Computed properties of NbHgI4 (C2/m)

NbHgI4 was modelled from VCdI4 (C2/m) by replacing V by Nb, then replacing Cd by Hg.

Structure relaxed by r2SCAN+D3(BJ) in our DFT code. Relaxed separately: the hybrid HSE06+D3(BJ) (our DFT code) and rVV10 (our DFT code).

Computing times, on virtual CPUs of a shared AMD EPYC server
Method | k-points | One run
r2SCAN+D3(BJ) (our DFT code) | 10×6×10 | 1.8 min on 2 CPUs
r2SCAN+D3(BJ) (VASP) | 10×6×10 | not given
rVV10 (our DFT code) | 10×6×10 | 1.9 min on 2 CPUs
r2SCAN+rVV10 (our DFT code) | 10×6×10 | 66 s on 2 CPUs
HISS (our DFT code) | 8×5×8 | 2.9 min on 12 CPUs
HSE06+D3(BJ) (our DFT code) | 8×5×8 | 73 s on 8 CPUs
PBEsol+DMFT (w2dynamics) | 10×10×4 | not given
One run is the wall time to compute the 6-atom cell from scratch, at fixed geometry with those k-points, plus any analysis of its bands, orbitals and charges, which differs between methods. DMFT's k-points and times are for primitive cells, which can have fewer atoms, and one run covers its bands and all the iterations of its loop.

A machine-learned potential finds that this structure, once disturbed, distorts and gains at least 41 meV per atom. The formation energy's elemental references include the I2 molecule. HSE06+D3(BJ) (our DFT code): In tests on layered crystals, this functional made a layer's own lattice about 1% too small, and put the layers about 3% too close. HSE06+D3(BJ) tends to make a metal's bands too wide and its moments too large, so a GGA is often nearer to measurement. The density of states is a broadened average over interpolated bands, and can be 20% or more from the value at the Fermi level itself.

Formation energy (eV/atom): r2SCAN+D3(BJ) gives −0.611, HSE06+D3(BJ) gives −0.621, rVV10 gives −0.646
Volume per atom (Å³): r2SCAN+D3(BJ) gives 37.61, HSE06+D3(BJ) gives 33.73, rVV10 gives 37.24
Bulk modulus (GPa): rVV10 gives 12
Density of states at E_F (states/eV per atom): r2SCAN+D3(BJ) gives 0.43, HSE06+D3(BJ) gives 0.29, rVV10 gives 0.53
Shear modulus (GPa): rVV10 gives 7
Highest phonon at Γ (cm⁻¹): r2SCAN+D3(BJ) gives 204, HSE06+D3(BJ) gives 213, rVV10 gives 191

It has no band gap in r2SCAN+D3(BJ), and the states at the Fermi level are mainly Nb d. It has none in HISS or HSE06+D3(BJ) either. BEEF-vdW in the program VASP has no result, as its relaxation didn't settle in 14 steps. Dynamical mean-field theory (PBEsol+DMFT in w2dynamics; U = 3.1 eV and J = 0.48 eV on Nb d; a static U of 3 eV on I p) describes the paramagnet at 600 K. Such results depend on U and J, and some true Mott insulators stay metals. The paramagnet is a Fermi liquid. It has a mass enhancement of 1.4 and no large unscreened d moment.

At 0 K, r2SCAN+D3(BJ) finds no imaginary vibration at the zone centre.

The crystal is monoclinic (C2/m). Its primitive cell in extended XYZ format, in Å:
6
Lattice="0 3.8499 0 -4.5322 0 7.6117 8.5553 -1.9249 -1.4339" pbc="T T T"
Nb -2.266 1.925 3.806
Hg 0 0 0
I -0.171 0 3.518
I 4.194 1.925 2.66
I 5.938 0 -0.303
I -1.915 1.925 6.481